SnSi4C3Ge2 (P3m1)

The starting structure is that of SiC (P3m1), with 1/5 of the Si replaced by Sn and 2/5 of the C replaced by Ge in one ordered arrangement.

Method
We optimised the atoms and lattice with plane-wave PBEsol in GPAW, keeping the symmetry. For comparison we relaxed it with the machine-learned potential PET-OMAD-S.

Computing times, on virtual CPUs of a shared server
Method | k-points | One run
PBEsol (GPAW) | 10×10×2 | 2.1 min on 2 CPUs
PET-OMAD-S | n/a | under 1 s on 1 CPU
One run is the wall time to compute the 10-atom cell from scratch, at fixed geometry with those k-points, plus any analysis of its bands, orbitals and charges, which differs between methods.

The density of states is a broadened average over interpolated bands, and can be 20% or more from the value at the Fermi level itself. The formation energy's elemental references include diamond-cubic C.

Structure
The crystal is trigonal (P3m1). Its primitive cell in JSON:
{"lattice_angstrom": [[3.4683, 0.0, 0.0], [-1.7341, 3.0036, 0.0], [0.0, 0.0, 14.7107]], "species": ["C", "C", "C", "Si", "Si", "Si", "Si", "Ge", "Ge", "Sn"], "fractional": [[0.6667, 0.3333, 0.1351], [0.3333, 0.6667, 0.5692], [0.6667, 0.3333, 0.735], [0.3333, 0.6667, 0.4404], [0.3333, 0.6667, 0.7701], [0.6667, 0.3333, 0.0078], [0.6667, 0.3333, 0.6055], [0.3333, 0.6667, 0.9328], [0.0, 0.0, 0.3656], [0.0, 0.0, 0.1885]]}

Properties
Property | PBEsol | PET-OMAD-S
Formation energy (eV/atom) | 0.383 | 0.337
Volume per atom (Å³) | 15.32 | 15.23
Bulk modulus (GPa) | n/a | 118
Density of states at E_F (states/eV per atom) | 0.15 | n/a
Highest phonon at Γ (cm⁻¹) | 761 | 764

It has no band gap in PBEsol.

Stability
At 0 K, PBEsol finds no imaginary vibration at the zone centre. In PBEsol it is unstable against its elements.